Pt8In2Te (P4/mmm)

The starting structure is that of Pd8In2Se (P4/mmm), with Se replaced by Te and Pd replaced by Pt.

PBEsol: plane-wave DFT (VASP), gave the structure
MACE-MPA-0: machine-learned potential, relaxed for itself

Computing times, on virtual CPUs of a shared server
Method | k-points | One run
PBEsol (VASP) | 8×8×3 | 4.2 min on 1 CPU
MACE-MPA-0 | n/a | under 1 s on 1 CPU
One run is the wall time to compute the 11-atom cell from scratch, at fixed geometry with those k-points, plus any analysis of its bands, orbitals and charges, which differs between methods.

The density of states is a broadened average over interpolated bands, and can be 20% or more from the value at the Fermi level itself.

Method | Formation energy (eV/atom) | Volume per atom (Å³) | Bulk modulus (GPa) | Density of states within 0.4 eV of E_F (states/eV per atom)
PBEsol | −0.300 | 16.85 | n/a | 0.39
MACE-MPA-0 | −0.296 | 17.51 | 166 | n/a

It has no band gap in PBEsol, and the states at the Fermi level are mainly Pt d.

At 0 K, MACE-MPA-0 finds no imaginary vibration in a supercell of 44 atoms.

The crystal is tetragonal (P4/mmm). Its primitive cell in POSCAR format:
Pt8In2Te
1.0
-4.0118 0 0
0 -4.0118 0
0 0 11.5145
In Te Pt
2 1 8
Direct
0.5 0.5 0.8291
0.5 0.5 0.1709
0 0 0.5
0.5 0 0
0 0.5 0
0.5 0 0.6551
0 0.5 0.6551
0.5 0 0.3449
0 0.5 0.3449
0 0 0.8273
0 0 0.1727